Relaxed structures: InGa5P3As3

In InGa5P3As3, every P atom was replaced by N or Sb. Each began in the structure of InGa5P3As3, and the atoms and the lattice relaxed within its symmetry.

InGa5P3As3 (Pmm2), relaxed in PBEsol (VASP):
{"group": "Pmm2", "cell": {"a": 3.972, "b": 11.923, "c": 5.628}, "sites": [["As", "1b", 0, 0.5, 0.2561], ["As", "2h", 0.5, 0.3303, 0.7562], ["Ga", "1d", 0.5, 0.5, 0.5096], ["Ga", "2g", 0, 0.3308, 0.0096], ["Ga", "2h", 0.5, 0.1667, 0.4908], ["In", "1a", 0, 0, 0.9908], ["P", "1c", 0.5, 0, 0.7159], ["P", "2g", 0, 0.172, 0.2573]]}

InGa5P3As3 (Pmm2), relaxed in LDA (GPAW):
{"group": "Pmm2", "cell": {"a": 3.955, "b": 11.868, "c": 5.6}, "sites": [["As", "1b", 0, 0.5, 0.2557], ["As", "2h", 0.5, 0.3306, 0.7556], ["Ga", "1d", 0.5, 0.5, 0.5088], ["Ga", "2g", 0, 0.3312, 0.0086], ["Ga", "2h", 0.5, 0.1668, 0.4917], ["In", "1a", 0, 0, 0.9915], ["P", "1c", 0.5, 0, 0.7198], ["P", "2g", 0, 0.1712, 0.2562]]}

InGa5N3As3 (Pmm2), relaxed in PBEsol (VASP):
{"group": "Pmm2", "cell": {"a": 3.619, "b": 11.125, "c": 5.088}, "sites": [["As", "1b", 0, 0.5, 0.253], ["As", "2h", 0.5, 0.307, 0.757], ["Ga", "1d", 0.5, 0.5, 0.5535], ["Ga", "2g", 0, 0.2958, 0.0581], ["Ga", "2h", 0.5, 0.138, 0.4549], ["In", "1a", 0, 0, 0.9505], ["N", "1c", 0.5, 0, 0.6949], ["N", "2g", 0, 0.1449, 0.2541]]}

InGa5N3As3 (Pmm2), relaxed in MS1 (VASP):
{"group": "Pmm2", "cell": {"a": 3.652, "b": 11.147, "c": 5.117}, "sites": [["As", "1b", 0, 0.5, 0.2562], ["As", "2h", 0.5, 0.3074, 0.758], ["Ga", "1d", 0.5, 0.5, 0.551], ["Ga", "2g", 0, 0.2958, 0.0543], ["Ga", "2h", 0.5, 0.1373, 0.4572], ["In", "1a", 0, 0, 0.9528], ["N", "1c", 0.5, 0, 0.6946], ["N", "2g", 0, 0.1458, 0.2532]]}

InGa5Sb3As3 (Pmm2), relaxed in PBEsol (VASP):
{"group": "Pmm2", "cell": {"a": 4.199, "b": 12.77, "c": 5.917}, "sites": [["As", "1b", 0, 0.5, 0.2497], ["As", "2h", 0.5, 0.3474, 0.7524], ["Ga", "1d", 0.5, 0.5, 0.4873], ["Ga", "2g", 0, 0.3508, 0.9858], ["Ga", "2h", 0.5, 0.1868, 0.5184], ["In", "1a", 0, 0, 0.02], ["Sb", "1c", 0.5, 0, 0.7187], ["Sb", "2g", 0, 0.1871, 0.2554]]}

InGa5Sb3As3 (Pmm2), relaxed in LDA (GPAW):
{"group": "Pmm2", "cell": {"a": 4.162, "b": 12.647, "c": 5.867}, "sites": [["As", "1b", 0, 0.5, 0.25], ["As", "2h", 0.5, 0.3468, 0.7523], ["Ga", "1d", 0.5, 0.5, 0.4878], ["Ga", "2g", 0, 0.3499, 0.9864], ["Ga", "2h", 0.5, 0.1857, 0.5174], ["In", "1a", 0, 0, 0.0193], ["Sb", "1c", 0.5, 0, 0.7203], ["Sb", "2g", 0, 0.1863, 0.2551]]}

InGa5Sb3As3 (Pmm2), relaxed in MS1 (VASP):
{"group": "Pmm2", "cell": {"a": 4.243, "b": 12.805, "c": 5.951}, "sites": [["As", "1b", 0, 0.5, 0.2504], ["As", "2h", 0.5, 0.3467, 0.7527], ["Ga", "1d", 0.5, 0.5, 0.4874], ["Ga", "2g", 0, 0.3507, 0.9854], ["Ga", "2h", 0.5, 0.1861, 0.5154], ["In", "1a", 0, 0, 0.0195], ["Sb", "1c", 0.5, 0, 0.7227], ["Sb", "2g", 0, 0.1868, 0.2565]]}
